Relaxed structures: CdSnAs2

In CdSnAs2, one Sn atom in 8 was replaced by In or Sb. All runs used one cell of 32 atoms, in which the atoms and the lattice relaxed.

CdSnAs2 (I-42d), relaxed in MS-B86bl (VASP) (doubtful: the k-mesh, or the interpolation on it, may be too coarse):
{"group": "I-42d", "cell": {"a": 6.231, "c": 11.929}, "sites": [["As", "8d", 0.2456, 0.75, 0.625], ["Cd", "4a", 0, 0, 0], ["Sn", "4b", 0, 0, 0.5]]}

In substituting for Sn in CdSnAs2 (I-42d), 1 in 8, spin-polarized, relaxed in r2SCAN (our DFT code) (doubtful: the k-mesh, or the interpolation on it, may be too coarse):
{"group": "I-4", "cell": {"a": 8.711, "c": 23.898}, "sites": [["As", "8g", 0.0021, 0.7485, 0.1878], ["As", "8g", 0.0024, 0.2458, 0.9364], ["As", "8g", 0.0026, 0.2502, 0.4388], ["As", "8g", 0.0033, 0.7475, 0.6869], ["Cd", "4e", 0, 0, 0.252], ["Cd", "4f", 0, 0.5, 0.5024], ["Cd", "8g", 0.2469, 0.752, 0.3747], ["In", "2d", 0, 0.5, 0.75], ["Sn", "2a", 0, 0, 0], ["Sn", "2b", 0, 0, 0.5], ["Sn", "2c", 0, 0.5, 0.25], ["Sn", "8g", 0.2476, 0.2492, 0.3747]]}

In substituting for Sn in CdSnAs2 (I-42d), 1 in 8, spin-polarized, relaxed in PBEsol (our DFT code) (doubtful: the k-mesh, or the interpolation on it, may be too coarse):
{"group": "I-4", "cell": {"a": 8.662, "c": 23.872}, "sites": [["As", "8g", 0.0003, 0.2474, 0.9362], ["As", "8g", 0.0008, 0.7487, 0.687], ["As", "8g", 0.0009, 0.7502, 0.1878], ["As", "8g", 0.0012, 0.2521, 0.4389], ["Cd", "4e", 0, 0, 0.2516], ["Cd", "4f", 0, 0.5, 0.5026], ["Cd", "8g", 0.2462, 0.751, 0.3748], ["In", "2d", 0, 0.5, 0.75], ["Sn", "2a", 0, 0, 0], ["Sn", "2b", 0, 0, 0.5], ["Sn", "2c", 0, 0.5, 0.25], ["Sn", "8g", 0.2478, 0.2488, 0.3747]]}

In substituting for Sn in CdSnAs2 (I-42d), 1 in 8, spin-polarized, relaxed in MS-B86bl (VASP) (doubtful: the k-mesh, or the interpolation on it, may be too coarse):
{"group": "I-4", "cell": {"a": 8.754, "c": 24.139}, "sites": [["As", "8g", 0.0012, 0.2509, 0.4389], ["As", "8g", 0.0015, 0.7482, 0.6869], ["As", "8g", 0.0022, 0.2465, 0.9363], ["As", "8g", 0.0026, 0.7489, 0.1878], ["Cd", "4e", 0, 0, 0.2515], ["Cd", "4f", 0, 0.5, 0.5026], ["Cd", "8g", 0.2475, 0.7507, 0.3746], ["In", "2d", 0, 0.5, 0.75], ["Sn", "2a", 0, 0, 0], ["Sn", "2b", 0, 0, 0.5], ["Sn", "2c", 0, 0.5, 0.25], ["Sn", "8g", 0.2467, 0.2483, 0.3748]]}

In substituting for Sn in CdSnAs2 (I-42d), 1 in 8, spin-polarized, relaxed in HISS (our DFT code):
{"group": "I-4", "cell": {"a": 8.618, "c": 23.962}, "sites": [["As", "8g", 0.0029, 0.7475, 0.1876], ["As", "8g", 0.0031, 0.2452, 0.9365], ["As", "8g", 0.0031, 0.2494, 0.4388], ["As", "8g", 0.0038, 0.7473, 0.6869], ["Cd", "4e", 0, 0, 0.2517], ["Cd", "4f", 0, 0.5, 0.5023], ["Cd", "8g", 0.247, 0.7519, 0.3747], ["In", "2d", 0, 0.5, 0.75], ["Sn", "2a", 0, 0, 0], ["Sn", "2b", 0, 0, 0.5], ["Sn", "2c", 0, 0.5, 0.25], ["Sn", "8g", 0.2476, 0.2488, 0.3748]]}

In substituting for Sn in CdSnAs2 (I-42d), 1 in 8, spin-polarized, relaxed in LDA (CP2K) (doubtful: the k-mesh, or the interpolation on it, may be too coarse):
{"group": "I-4", "cell": {"a": 8.583, "c": 23.653}, "sites": [["As", "8g", 0.001, 0.2467, 0.9362], ["As", "8g", 0.0014, 0.7488, 0.6867], ["As", "8g", 0.0015, 0.7495, 0.1878], ["As", "8g", 0.0021, 0.2515, 0.439], ["Cd", "4e", 0, 0, 0.2515], ["Cd", "4f", 0, 0.5, 0.5027], ["Cd", "8g", 0.2459, 0.7508, 0.375], ["In", "2d", 0, 0.5, 0.75], ["Sn", "2a", 0, 0, 0], ["Sn", "2b", 0, 0, 0.5], ["Sn", "2c", 0, 0.5, 0.25], ["Sn", "8g", 0.2477, 0.249, 0.3748]]}

Sb substituting for Sn in CdSnAs2 (I-42d), 1 in 8, relaxed in r2SCAN (our DFT code) (doubtful: the k-mesh, or the interpolation on it, may be too coarse):
{"group": "I-4", "cell": {"a": 8.768, "c": 23.867}, "sites": [["As", "8g", 0.001, 0.2479, 0.4382], ["As", "8g", 0.0034, 0.7466, 0.1873], ["As", "8g", 0.0034, 0.7526, 0.6864], ["As", "8g", 0.0037, 0.2468, 0.9374], ["Cd", "4e", 0, 0, 0.2488], ["Cd", "4f", 0, 0.5, 0.5006], ["Cd", "8g", 0.2485, 0.2493, 0.1247], ["Sb", "2d", 0, 0.5, 0.75], ["Sn", "2a", 0, 0, 0], ["Sn", "2b", 0, 0, 0.5], ["Sn", "2c", 0, 0.5, 0.25], ["Sn", "8g", 0.2479, 0.2515, 0.3758]]}

Sb substituting for Sn in CdSnAs2 (I-42d), 1 in 8, relaxed in PBEsol (our DFT code) (doubtful: the k-mesh, or the interpolation on it, may be too coarse):
{"group": "I-4", "cell": {"a": 8.735, "c": 23.678}, "sites": [["As", "8g", 0.0007, 0.2498, 0.687], ["As", "8g", 0.0009, 0.7535, 0.4366], ["As", "8g", 0.0011, 0.2501, 0.9387], ["As", "8g", 0.0012, 0.7483, 0.1875], ["Cd", "4e", 0, 0, 0.2484], ["Cd", "4f", 0, 0.5, 0.0021], ["Cd", "8g", 0.2463, 0.7529, 0.8755], ["Sb", "2d", 0, 0.5, 0.75], ["Sn", "2a", 0, 0, 0], ["Sn", "2b", 0, 0, 0.5], ["Sn", "2c", 0, 0.5, 0.25], ["Sn", "8g", 0.2489, 0.7511, 0.1244]]}

Sb substituting for Sn in CdSnAs2 (I-42d), 1 in 8, relaxed in MS-B86bl (VASP) (doubtful: the k-mesh, or the interpolation on it, may be too coarse):
{"group": "I-4", "cell": {"a": 8.813, "c": 24.011}, "sites": [["As", "8g", 0.0007, 0.7518, 0.4381], ["As", "8g", 0.0029, 0.7472, 0.1873], ["As", "8g", 0.0033, 0.7525, 0.6866], ["As", "8g", 0.0038, 0.2475, 0.9375], ["Cd", "4e", 0, 0, 0.2489], ["Cd", "4f", 0, 0.5, 0.5005], ["Cd", "8g", 0.2483, 0.7512, 0.8751], ["Sb", "2d", 0, 0.5, 0.75], ["Sn", "2a", 0, 0, 0], ["Sn", "2b", 0, 0, 0.5], ["Sn", "2c", 0, 0.5, 0.25], ["Sn", "8g", 0.2468, 0.2515, 0.376]]}

Sb substituting for Sn in CdSnAs2 (I-42d), 1 in 8, relaxed in LDA (CP2K) (doubtful: the k-mesh, or the interpolation on it, may be too coarse):
{"group": "I-4", "cell": {"a": 8.653, "c": 23.477}, "sites": [["As", "8g", 0.0003, 0.7531, 0.4372], ["As", "8g", 0.0007, 0.7519, 0.6864], ["As", "8g", 0.002, 0.7476, 0.1875], ["As", "8g", 0.0023, 0.2489, 0.9383], ["Cd", "4e", 0, 0, 0.2485], ["Cd", "4f", 0, 0.5, 0.0012], ["Cd", "8g", 0.247, 0.7528, 0.8755], ["Sb", "2d", 0, 0.5, 0.75], ["Sn", "2a", 0, 0, 0], ["Sn", "2b", 0, 0, 0.5], ["Sn", "2c", 0, 0.5, 0.25], ["Sn", "8g", 0.2485, 0.7499, 0.1242]]}
